Relaxed structures: Bi3InTe6

In Bi3InTe6, one Bi atom in 12 (site 1 of 2) was replaced by Cd or Sn. All runs used one cell of 40 atoms, in which the atoms and the lattice relaxed.

Cd substituting for Bi (site 1 of 2) in Bi3InTe6 (Cmc21), 1 in 12, relaxed in r2SCAN (our DFT code):
40
Lattice="6.2478 7.9381 -7.3616 6.2478 -7.9449 -7.3686 -6.2478 7.9381 -7.3616" pbc="T T T"
In 6.248 3.126 -17.28
Te 4.209 8.409 -16.32
Te 4.117 4.387 -15.889
Te 8.379 4.387 -15.889
Te 2.135 12.301 -15.889
Bi 6.248 6.601 -14.729
Bi 0 14.48 -14.716
Bi 2.312 9.755 -14.167
Bi 3.973 1.87 -14.122
Bi 8.523 1.87 -14.122
In 0 4.748 -13.624
Te 0 11.416 -12.654
Te 2.059 -0.41 -12.58
Te 10.436 -0.41 -12.58
Te 6.248 3.54 -12.642
Te 4.166 7.526 -12.562
Te 0 7.24 -12.291
Te 6.248 -0.603 -12.231
Te -2.041 3.456 -12.135
Te 2.041 3.456 -12.135
Cd 0 1.277 -11.064
Bi 3.932 -1.803 -10.489
Bi 8.564 -1.803 -10.489
Bi -2.234 6.019 -10.493
Bi 2.234 6.019 -10.493
In 6.248 3.113 -9.91
Te 6.248 -3.508 -9.002
Te 2.039 0.47 -8.958
Te 0 4.426 -8.935
Te -4.155 8.359 -8.877
Te 4.155 8.359 -8.877
Te 6.248 0.633 -8.564
Te 0 8.603 -8.559
Te 4.113 4.363 -8.527
Bi 3.936 1.817 -6.806
In 0 4.871 -6.21
Te 2.081 -0.412 -5.201
Te -2.136 3.593 -4.852
Te 2.136 3.593 -4.852
Bi 0 1.43 -3.613

Cd substituting for Bi (site 1 of 2) in Bi3InTe6 (Cmc21), 1 in 12, relaxed in PBEsol (our DFT code):
40
Lattice="6.1687 7.7502 -7.2302 6.1687 -7.7441 -7.2234 -6.1687 7.7502 -7.2302" pbc="T T T"
In 6.169 3.062 -16.975
Te 4.183 8.254 -16.028
Te 4.021 4.281 -15.592
Te 8.316 4.281 -15.592
Te 2.154 12.001 -15.592
Bi 6.169 6.358 -14.48
Bi 3.931 1.75 -13.788
Bi 8.407 1.75 -13.788
Bi 2.283 9.44 -13.84
In 0 4.635 -13.38
Te 6.169 3.543 -12.46
Te 0 11.211 -12.486
Te 2.026 -0.425 -12.348
Te 10.311 -0.425 -12.348
Te 4.114 7.316 -12.324
Te 6.169 -0.477 -12.063
Te 0 7.165 -12.134
Te -2.034 3.374 -11.881
Te 2.034 3.374 -11.881
Cd 0 1.309 -10.931
Bi 3.901 -1.631 -10.206
Bi 8.436 -1.631 -10.206
Bi -2.179 5.986 -10.231
Bi 2.179 5.986 -10.231
In 6.169 3.05 -9.741
Te 6.169 -3.464 -8.884
Te 1.986 0.504 -8.798
Te 0 4.237 -8.814
Te -4.086 8.181 -8.726
Te 4.086 8.181 -8.726
Te 6.169 0.536 -8.458
Te 0 8.306 -8.47
Te 4.015 4.251 -8.362
Bi 6.169 6.306 -7.27
Bi 3.886 1.69 -6.609
In 0 4.757 -6.11
Te 2.055 -0.434 -5.094
Te -2.151 3.526 -4.744
Te 2.151 3.526 -4.744
Bi 0 1.483 -3.575

Cd substituting for Bi (site 1 of 2) in Bi3InTe6 (Cmc21), 1 in 12, relaxed in HSE06 (VASP):
40
Lattice="6.2468 7.8641 -7.2792 6.2468 -7.8891 -7.3058 -6.2468 7.8641 -7.2792" pbc="T T T"
In 6.247 3.14 -17.138
Te 4.216 8.274 -16.095
Te 4.109 4.344 -15.734
Te 8.385 4.344 -15.734
Te 2.143 12.177 -15.733
Bi 6.247 6.48 -14.46
Bi 0 14.249 -14.441
Bi 3.978 1.823 -14.027
Bi 8.516 1.823 -14.027
Bi 2.315 9.637 -14.048
In 0 4.653 -13.505
Te 6.247 3.516 -12.57
Te 0 11.334 -12.571
Te 2.04 -0.391 -12.414
Te 10.453 -0.391 -12.414
Te 4.192 7.498 -12.365
Te 6.247 -0.603 -12.155
Te 0 7.158 -12.212
Te -2.053 3.408 -12.018
Te 2.053 3.408 -12.018
Cd 0 1.325 -10.854
Bi 3.934 -1.798 -10.423
Bi 8.56 -1.798 -10.423
Bi -2.225 5.959 -10.411
Bi 2.225 5.959 -10.411
In 6.247 3.107 -9.843
Te 6.247 -3.516 -8.96
Te 0 4.362 -8.885
Te 2.03 0.41 -8.815
Te -4.173 8.232 -8.726
Te 4.173 8.232 -8.726
Te 6.247 0.621 -8.517
Te 4.103 4.312 -8.454
Te 0 8.541 -8.517
Bi 3.931 1.773 -6.769
In 0 4.808 -6.168
Te 2.054 -0.367 -5.085
Te -2.141 3.559 -4.814
Te 2.141 3.559 -4.814
Bi 0 1.496 -3.458

Sn substituting for Bi (site 1 of 2) in Bi3InTe6 (Cmc21), 1 in 12, relaxed in r2SCAN (our DFT code):
40
Lattice="6.3032 7.9275 -7.3462 6.3032 -7.959 -7.3788 -6.3032 7.9275 -7.3462" pbc="T T T"
In 6.303 3.155 -17.298
Te 4.168 8.328 -16.234
Te 4.167 4.374 -15.89
Te 8.439 4.374 -15.89
Te 2.145 12.267 -15.873
Bi 6.303 6.582 -14.649
Bi 0 14.396 -14.526
Bi 4.031 1.843 -14.185
Bi 8.575 1.843 -14.185
Bi 2.316 9.712 -14.179
In 0 4.741 -13.587
Te 6.303 3.505 -12.659
Te 0 11.434 -12.655
Te 2.138 -0.424 -12.565
Te 10.468 -0.424 -12.565
Te 4.24 7.53 -12.492
Te 6.303 -0.676 -12.277
Te 0 7.239 -12.262
Te 2.167 3.546 -12.213
Sn 0 1.418 -10.973
Bi 4.017 -1.884 -10.519
Bi 8.59 -1.884 -10.519
Bi -2.275 6.021 -10.484
Bi 2.275 6.021 -10.484
In 6.303 3.115 -9.921
Te 6.303 -3.551 -8.982
Te 0 4.395 -8.966
Te 2.135 0.4 -8.888
Te -4.22 8.308 -8.806
Te 4.22 8.308 -8.806
Te 6.303 0.626 -8.583
Te 0 8.612 -8.59
Te 4.158 4.339 -8.527
Bi 3.987 1.785 -6.832
In 0 4.795 -6.227
Te 2.063 -0.398 -5.146
Te 4.136 -4.382 -4.867
Te -2.15 3.556 -4.855
Te 2.15 3.556 -4.855
Bi 0 1.431 -3.54

Sn substituting for Bi (site 1 of 2) in Bi3InTe6 (Cmc21), 1 in 12, relaxed in PBEsol (our DFT code):
40
Lattice="6.2201 7.7333 -7.214 6.2201 -7.7575 -7.239 -6.2201 7.7333 -7.214" pbc="T T T"
In 6.22 3.084 -16.977
Te 4.108 8.183 -15.97
Te 4.073 4.274 -15.578
Te 8.367 4.274 -15.578
Te 2.156 11.95 -15.561
Bi 6.22 6.363 -14.45
Bi 0 13.971 -14.352
Bi 3.998 1.71 -13.848
Bi 8.442 1.71 -13.848
Bi 2.271 9.36 -13.817
In 0 4.619 -13.33
Te 6.22 3.502 -12.469
Te 0 11.194 -12.471
Te 2.116 -0.433 -12.365
Te 10.324 -0.433 -12.365
Te 4.184 7.302 -12.274
Te 6.22 -0.551 -12.106
Te 0 7.156 -12.087
Te 2.174 3.457 -11.962
Sn 0 1.435 -10.838
Bi 3.976 -1.716 -10.242
Bi 8.464 -1.716 -10.242
Bi -2.236 5.971 -10.207
Bi 2.236 5.971 -10.207
In 6.22 3.033 -9.743
Te 6.22 -3.502 -8.855
Te 2.112 0.45 -8.756
Te 0 4.212 -8.846
Te -4.146 8.134 -8.675
Te 4.146 8.134 -8.675
Te 6.22 0.511 -8.472
Te 0 8.303 -8.495
Te 4.064 4.217 -8.346
Bi 3.949 1.627 -6.603
In 0 4.682 -6.123
Te 2.036 -0.431 -5.06
Te -2.164 3.487 -4.753
Te 2.164 3.487 -4.753
Te 4.046 -4.276 -4.748
Bi 0 1.489 -3.532

Sn substituting for Bi (site 1 of 2) in Bi3InTe6 (Cmc21), 1 in 12, relaxed in HSE06 (VASP):
40
Lattice="6.3263 7.8159 -7.2559 6.3263 -7.9094 -7.3556 -6.3263 7.8159 -7.2559" pbc="T T T"
In 6.326 3.182 -17.166
Te 4.206 8.104 -16.006
Te 4.156 4.291 -15.754
Te 8.496 4.291 -15.754
Te 2.17 12.092 -15.709
Bi 6.326 6.316 -14.254
Bi 4.034 1.736 -14.178
Bi 8.619 1.736 -14.178
Bi 2.344 9.51 -14.132
Bi 0 14.023 -14.105
In 0 4.554 -13.47
Te 6.326 3.446 -12.616
Te 0 11.267 -12.552
Te 2.096 -0.44 -12.388
Te 10.556 -0.44 -12.388
Te 6.326 -0.726 -12.276
Te 4.302 7.455 -12.265
Te 0 7.09 -12.226
Te 2.203 3.439 -12.121
Sn 0 1.479 -10.7
Bi 4.035 -1.912 -10.531
Bi 8.618 -1.912 -10.531
Bi -2.285 5.917 -10.451
Bi 2.285 5.917 -10.451
In 6.326 3.161 -9.871
Te 6.326 -3.567 -8.96
Te 0 4.305 -8.922
Te 2.12 0.288 -8.75
Te 6.326 0.629 -8.601
Te -4.247 8.146 -8.644
Te 4.247 8.146 -8.644
Te 0 8.539 -8.58
Te 4.156 4.277 -8.453
Bi 3.982 1.695 -6.876
In 0 4.665 -6.186
Te 2.025 -0.36 -5.009
Te 4.123 -4.377 -4.865
Te -2.173 3.49 -4.826
Te 2.173 3.49 -4.826
Bi 0 1.545 -3.307
